Crystal record: Rb2TaNbO6 (Amm2)

Rb2TaNbO6 was modelled from K2TaNbO6 (Cm; itself made from KNbO3 by substitution) by replacing K by Rb.

VASP relaxed the cell in PBEsol, with PBE PAW potentials (O, Rb_sv, Nb_sv, Ta_pv), a 520 eV cutoff, Gaussian smearing of 0.02 eV. That geometry also served for the hybrid HSE06 (VASP) and r2SCAN (VASP). A copy was also relaxed with the machine-learned potential MACE-MPA-0+D3(BJ).

Computing times, on virtual CPUs of a shared Intel Xeon server
Method | k-points | One run
PBEsol (VASP) | 7×7×4 | 2.2 min on 1 CPU
r2SCAN (VASP) | 7×7×4 | 5 min on 1 CPU
HSE06 (VASP) | 4×4×2 | 6.4 min on 16 CPUs
MACE-MPA-0+D3(BJ) | n/a | under 1 s on 1 CPU
One run is the wall time to compute the 10-atom cell from scratch, at fixed geometry with those k-points, plus any analysis of its bands, orbitals and charges, which differs between methods. Semilocal runs correct the energies, forces and stresses of HSE06 (VASP) for a coarse k-mesh, and a single run's time leaves them out.

The HSE06 k-mesh is coarse, which can put its gap about 0.05 eV off.

The crystal is orthorhombic, Amm2 (No. 38), with a = 8.016 Å, b = 5.743 Å, c = 5.756 Å. Its sites are O 4e (1/2, 0.253, 0.222), 4c (1/4, 0, 0.471), 4d (0, 0.255, 0.218); Rb 4c (0.250, 0, 0.984); Nb 2a (0, 0, 0.503); Ta 2b (1/2, 0, 0.493). Ta has 6 O at 1.94 to 2.13 Å; Nb has 6 O at 1.88 to 2.20 Å.

Property | Method and value
Band gap (eV) | PBEsol gives 2.08, HSE06 gives 3.47, r2SCAN gives 2.53
Formation energy (eV/atom) | PBEsol gives −2.631, MACE-MPA-0+D3(BJ) gives −2.685
Volume per atom (Å³) | PBEsol gives 13.25, MACE-MPA-0+D3(BJ) gives 13.70
Bulk modulus (GPa) | MACE-MPA-0+D3(BJ) gives 107
Harmonic-mean electron mass (m_e) | PBEsol gives 0.478, r2SCAN gives 0.511
Mean electronic permittivity | PBEsol gives 5.53
Highest TO phonon at Γ (cm⁻¹) | PBEsol gives 773, MACE-MPA-0+D3(BJ) gives 807

In PBEsol the gap is indirect; the valence edge is mainly O p; the conduction edge is mainly Nb d and Ta d.

At 0 K, PBEsol finds it unstable, with imaginary vibration at the zone centre (down to 25i cm⁻¹).